Relaxed structures: PdSi

Films of PdSi with (001) faces were cut to different thicknesses. Each has the bulk's composition, and bare surfaces. The in-plane lattice was held at the bulk's, and all atoms relaxed.

The (001) surface of PdSi (Pnma), 12.4 Å film, relaxed in PBE (GPAW):
16
Lattice="5.6212 0 0 0 3.4649 0 0 0 24.4955" pbc="T T F"
Si 4.577 2.599 6.625
Pd 2.895 0.866 7.323
Pd 0.019 0.866 7.979
Si 1.791 2.599 8.645
Si 3.83 0.866 9.606
Pd 5.611 2.599 10.354
Pd 2.792 2.599 11.051
Si 1.006 0.866 11.795
Si 4.615 2.599 12.7
Pd 2.829 0.866 13.444
Pd 0.01 0.866 14.142
Si 1.792 2.599 14.889
Si 3.83 0.866 15.851
Pd 5.602 2.599 16.517
Pd 2.727 2.599 17.173
Si 1.045 0.866 17.871
